Relaxed structures: Co7Ag5Cu2

The amount of Ni in Co7Ag5Cu2 was varied, by putting it in place of one Co atom (site 1 of 7) in cells of 56 and 14 atoms. In each cell the atoms and the lattice relaxed.

Co7Ag5Cu2 (P3m1), spin-polarized, relaxed in r2SCAN (our DFT code):
{"group": "P3m1", "cell": {"a": 2.663, "c": 30.464}, "sites": [["Ag", "1b", "1/3", "2/3", 0.3084], ["Ag", "1b", "1/3", "2/3", 0.6062], ["Ag", "1b", "1/3", "2/3", 0.7578], ["Ag", "1c", "2/3", "1/3", 0.3926], ["Ag", "1c", "2/3", "1/3", 0.97], ["Co", "1b", "1/3", "2/3", 0.0461], ["Co", "1b", "1/3", "2/3", 0.1721], ["Co", "1b", "1/3", "2/3", 0.8939], ["Co", "1c", "2/3", "1/3", 0.1063], ["Co", "1c", "2/3", "1/3", 0.2323], ["Co", "1c", "2/3", "1/3", 0.682], ["Co", "1c", "2/3", "1/3", 0.8338], ["Cu", "1b", "1/3", "2/3", 0.4671], ["Cu", "1c", "2/3", "1/3", 0.5314]]}

Co7Ag5Cu2 (P3m1), spin-polarized, relaxed in optB86b-vdW (VASP):
{"group": "P3m1", "cell": {"a": 2.658, "c": 30.304}, "sites": [["Ag", "1b", "1/3", "2/3", 0.3077], ["Ag", "1b", "1/3", "2/3", 0.608], ["Ag", "1b", "1/3", "2/3", 0.758], ["Ag", "1c", "2/3", "1/3", 0.3917], ["Ag", "1c", "2/3", "1/3", 0.9697], ["Co", "1b", "1/3", "2/3", 0.0453], ["Co", "1b", "1/3", "2/3", 0.171], ["Co", "1b", "1/3", "2/3", 0.8939], ["Co", "1c", "2/3", "1/3", 0.1064], ["Co", "1c", "2/3", "1/3", 0.232], ["Co", "1c", "2/3", "1/3", 0.683], ["Co", "1c", "2/3", "1/3", 0.8338], ["Cu", "1b", "1/3", "2/3", 0.4669], ["Cu", "1c", "2/3", "1/3", 0.5327]]}

Co7Ag5Cu2 (P3m1), spin-polarized, relaxed in HSE06 (our DFT code):
{"group": "P3m1", "cell": {"a": 2.769, "c": 30.599}, "sites": [["Ag", "1b", "1/3", "2/3", 0.3108], ["Ag", "1b", "1/3", "2/3", 0.6059], ["Ag", "1b", "1/3", "2/3", 0.7569], ["Ag", "1c", "2/3", "1/3", 0.3927], ["Ag", "1c", "2/3", "1/3", 0.9691], ["Co", "1b", "1/3", "2/3", 0.045], ["Co", "1b", "1/3", "2/3", 0.1738], ["Co", "1b", "1/3", "2/3", 0.8933], ["Co", "1c", "2/3", "1/3", 0.1059], ["Co", "1c", "2/3", "1/3", 0.2347], ["Co", "1c", "2/3", "1/3", 0.6808], ["Co", "1c", "2/3", "1/3", 0.8332], ["Cu", "1b", "1/3", "2/3", 0.4665], ["Cu", "1c", "2/3", "1/3", 0.5317]]}

Co7Ag5Cu2 (P3m1), spin-polarized, relaxed in HISS (our DFT code):
{"group": "P3m1", "cell": {"a": 2.779, "c": 30.813}, "sites": [["Ag", "1b", "1/3", "2/3", 0.3118], ["Ag", "1b", "1/3", "2/3", 0.6038], ["Ag", "1b", "1/3", "2/3", 0.7542], ["Ag", "1c", "2/3", "1/3", 0.3924], ["Ag", "1c", "2/3", "1/3", 0.9707], ["Co", "1b", "1/3", "2/3", 0.0468], ["Co", "1b", "1/3", "2/3", 0.1746], ["Co", "1b", "1/3", "2/3", 0.8949], ["Co", "1c", "2/3", "1/3", 0.1081], ["Co", "1c", "2/3", "1/3", 0.2362], ["Co", "1c", "2/3", "1/3", 0.6799], ["Co", "1c", "2/3", "1/3", 0.8311], ["Cu", "1b", "1/3", "2/3", 0.4655], ["Cu", "1c", "2/3", "1/3", 0.5301]]}

Ni substituting for Co (site 1 of 7) in Co7Ag5Cu2 (P3m1), 3.57% Ni, spin-polarized, relaxed in r2SCAN (our DFT code) (doubtful: the cells may differ in a second way, such as a distortion that only some of them made, so their differences needn't come from the stated change):
{"group": "P3m1", "cell": {"a": 5.347, "c": 30.291}, "sites": [["Ag", "1a", 0, 0, 0.3071], ["Ag", "1a", 0, 0, 0.606], ["Ag", "1a", 0, 0, 0.7594], ["Ag", "1c", "2/3", "1/3", 0.3922], ["Ag", "1c", "2/3", "1/3", 0.9746], ["Ag", "3d", 0, 0.5, 0.6062], ["Ag", "3d", 0.0001, 0.5, 0.7578], ["Ag", "3d", 0.1666, 0.3333, 0.3919], ["Ag", "3d", 0.1666, 0.3333, 0.9696], ["Ag", "3d", 0.5001, 0.0003, 0.3077], ["Co", "1a", 0, 0, 0.1737], ["Co", "1a", 0, 0, 0.8933], ["Co", "1c", "2/3", "1/3", 0.1071], ["Co", "1c", "2/3", "1/3", 0.2306], ["Co", "1c", "2/3", "1/3", 0.682], ["Co", "1c", "2/3", "1/3", 0.8334], ["Co", "3d", 0.0063, 0.5032, 0.1699], ["Co", "3d", 0.0174, 0.5087, 0.048], ["Co", "3d", 0.1567, 0.3134, 0.1077], ["Co", "3d", 0.1656, 0.3313, 0.6822], ["Co", "3d", 0.1692, 0.3383, 0.2314], ["Co", "3d", 0.1703, 0.3405, 0.8348], ["Co", "3d", 0.5039, 0.0078, 0.8948], ["Cu", "1a", 0, 0, 0.4666], ["Cu", "1c", "2/3", "1/3", 0.5312], ["Cu", "3d", 0.0003, 0.5002, 0.4666], ["Cu", "3d", 0.1667, 0.3333, 0.5312], ["Ni", "1a", 0, 0, 0.0431]]}

Ni substituting for Co (site 1 of 7) in Co7Ag5Cu2 (P3m1), 3.57% Ni, spin-polarized, relaxed in PBEsol (our DFT code):
{"group": "P3m1", "cell": {"a": 5.276, "c": 30.088}, "sites": [["Ag", "1a", 0, 0, 0.3083], ["Ag", "1a", 0, 0, 0.6076], ["Ag", "1a", 0, 0, 0.7576], ["Ag", "1c", "2/3", "1/3", 0.3923], ["Ag", "1c", "2/3", "1/3", 0.9702], ["Ag", "3d", 0, 0.5, 0.6076], ["Ag", "3d", 0, 0.5, 0.7575], ["Ag", "3d", 0.1667, 0.3333, 0.3922], ["Ag", "3d", 0.1667, 0.3334, 0.9693], ["Ag", "3d", 0.5, 0, 0.3083], ["Co", "1a", 0, 0, 0.1717], ["Co", "1a", 0, 0, 0.8937], ["Co", "1c", "2/3", "1/3", 0.1068], ["Co", "1c", "2/3", "1/3", 0.2326], ["Co", "1c", "2/3", "1/3", 0.6825], ["Co", "1c", "2/3", "1/3", 0.8333], ["Co", "3d", 0.0013, 0.5006, 0.1711], ["Co", "3d", 0.0039, 0.5019, 0.0455], ["Co", "3d", 0.1659, 0.3318, 0.1065], ["Co", "3d", 0.1666, 0.3331, 0.6825], ["Co", "3d", 0.1668, 0.3336, 0.2327], ["Co", "3d", 0.1668, 0.3337, 0.8334], ["Co", "3d", 0.5007, 0.0015, 0.8938], ["Cu", "1a", 0, 0, 0.4671], ["Cu", "1c", "2/3", "1/3", 0.5326], ["Cu", "3d", 0, 0.5, 0.4671], ["Cu", "3d", 0.1667, 0.3333, 0.5326], ["Ni", "1a", 0, 0, 0.0439]]}

Ni substituting for Co (site 1 of 7) in Co7Ag5Cu2 (P3m1), 14.3% Ni, spin-polarized, relaxed in r2SCAN (our DFT code):
14
Lattice="2.6704 0 0 -1.3352 2.3127 0 0 0 30.3004" pbc="T T T"
Ni 0 1.542 1.394
Co 1.335 0.771 3.289
Co 0 1.542 5.17
Co 1.335 0.771 7.003
Ag 0 1.542 9.316
Ag 1.335 0.771 11.875
Cu 0 1.542 14.138
Cu 1.335 0.771 16.095
Ag 0 1.542 18.367
Co 1.335 0.771 20.672
Ag 0 1.542 22.977
Co 1.335 0.771 25.288
Co 0 1.542 27.103
Ag 1.335 0.771 29.418

Ni substituting for Co (site 1 of 7) in Co7Ag5Cu2 (P3m1), 14.3% Ni, spin-polarized, relaxed in PBEsol (our DFT code):
14
Lattice="2.6401 0 0 -1.3201 2.2864 0 0 0 30.0273" pbc="T T T"
Ni 0 1.524 1.346
Co 1.32 0.762 3.216
Co 0 1.524 5.124
Co 1.32 0.762 6.976
Ag 0 1.524 9.248
Ag 1.32 0.762 11.77
Cu 0 1.524 14.021
Cu 1.32 0.762 15.989
Ag 0 1.524 18.244
Co 1.32 0.762 20.497
Ag 0 1.524 22.752
Co 1.32 0.762 25.033
Co 0 1.524 26.849
Ag 1.32 0.762 29.125

Ni substituting for Co (site 1 of 7) in Co7Ag5Cu2 (P3m1), 14.3% Ni, spin-polarized, relaxed in optB86b-vdW (VASP):
14
Lattice="2.6615 0 0 -1.3307 2.3049 0 0 0 30.2241" pbc="T T T"
Ni 0 1.537 1.362
Co 1.331 0.768 3.242
Co 0 1.537 5.146
Co 1.331 0.768 7.001
Ag 0 1.537 9.287
Ag 1.331 0.768 11.829
Cu 0 1.537 14.105
Cu 1.331 0.768 16.097
Ag 0 1.537 18.376
Co 1.331 0.768 20.645
Ag 0 1.537 22.916
Co 1.331 0.768 25.212
Co 0 1.537 27.031
Ag 1.331 0.768 29.321

Ni substituting for Co (site 1 of 7) in Co7Ag5Cu2 (P3m1), 14.3% Ni, spin-polarized, relaxed in HSE06 (our DFT code):
14
Lattice="2.7698 0 0 -1.3849 2.3987 0 0 0 30.5208" pbc="T T T"
Ni 0 1.599 1.362
Co 1.385 0.8 3.324
Co 0 1.599 5.22
Co 1.385 0.8 7.121
Ag 0 1.599 9.451
Ag 1.385 0.8 11.968
Cu 0 1.599 14.227
Cu 1.385 0.8 16.224
Ag 0 1.599 18.498
Co 1.385 0.8 20.788
Ag 0 1.599 23.12
Co 1.385 0.8 25.451
Co 0 1.599 27.285
Ag 1.385 0.8 29.607

Ni substituting for Co (site 1 of 7) in Co7Ag5Cu2 (P3m1), 14.3% Ni, spin-polarized, relaxed in HISS (our DFT code):
14
Lattice="2.7766 0 0 -1.3883 2.4046 0 0 0 30.8557" pbc="T T T"
Ni 0 1.603 1.389
Co 1.388 0.802 3.395
Co 0 1.603 5.316
Co 1.388 0.802 7.273
Ag 0 1.603 9.614
Ag 1.388 0.802 12.122
Cu 0 1.603 14.375
Cu 1.388 0.802 16.368
Ag 0 1.603 18.644
Co 1.388 0.802 20.986
Ag 0 1.603 23.284
Co 1.388 0.802 25.647
Co 0 1.603 27.615
Ag 1.388 0.802 29.961
